Crystal record: Zr2CoSi (Pmc21)

The starting structure is a calculated one from the Open Quantum Materials Database.

Method
Structure relaxed by r2SCAN in our DFT code. Also run on that structure: the hybrid HSE06 (our DFT code). Relaxed separately: PBEsol (our DFT code) and the machine-learned potential SevenNet-l3i5.

Computing times, on virtual CPUs of a shared Intel Xeon server
Method | k-points | One run
r2SCAN (our DFT code) | 10×7×6 | 3 min on 2 CPUs
r2SCAN (GPAW) | 10×7×6 | not given
PBEsol (our DFT code) | 10×7×6 | 2.6 min on 1 CPU
r2SCAN+rVV10 (our DFT code) | 10×7×6 | 2.2 min on 1 CPU
MS-PBEl (VASP) | 10×7×6 | not given
HSE06 (our DFT code) | 10×7×6 | 2.8 min on 8 CPUs
SevenNet-l3i5 | n/a | 1 s on 1 CPU
One run is the wall time to compute the 8-atom cell from scratch, at fixed geometry with those k-points, plus any analysis of its bands, orbitals and charges, which differs between methods.

The properties listed below are for a state with no moment on Co. HSE06 tends to make a metal's bands too wide and its moments too large, so a GGA is often nearer to measurement. The density of states is a broadened average over interpolated bands, and can be 20% or more from the value at the Fermi level itself.

Structure
data_Zr2CoSi
_symmetry_space_group_name_H-M 'Pmc21'
_symmetry_Int_Tables_number 26
_cell_length_a 3.78
_cell_length_b 5.331
_cell_length_c 6.842
_cell_angle_alpha 90
_cell_angle_beta 90
_cell_angle_gamma 90
loop_
_atom_site_label
_atom_site_fract_x
_atom_site_fract_y
_atom_site_fract_z
Si1 0.5 0.1237 0.7096
Co1 0 0.612 0.1234
Zr1 0 0.1328 0.9998
Zr2 0.5 0.3857 0.3526

Properties
Property | Method and value
Formation energy (eV/atom) | r2SCAN gives −0.619, PBEsol gives −0.699, SevenNet-l3i5 gives −0.696
Volume per atom (Å³) | r2SCAN gives 17.24, PBEsol gives 16.78, SevenNet-l3i5 gives 17.30
Bulk modulus (GPa) | PBEsol gives 151, SevenNet-l3i5 gives 147
Density of states at E_F (states/eV per atom) | r2SCAN gives 0.90, HSE06 gives 0.63, PBEsol gives 1.02
Shear modulus (GPa) | PBEsol gives 57, SevenNet-l3i5 gives 33
Debye temperature from elasticity (K) | PBEsol gives 382, SevenNet-l3i5 gives 292
Highest phonon at Γ (cm⁻¹) | PBEsol gives 368, SevenNet-l3i5 gives 339

It has no band gap in r2SCAN, and the states at the Fermi level are mainly Zr d and Co d. It has none in HSE06 either.

Stability
At 0 K, PBEsol finds no imaginary vibration at the zone centre, though SevenNet-l3i5 finds a vibration that is very soft or unstable.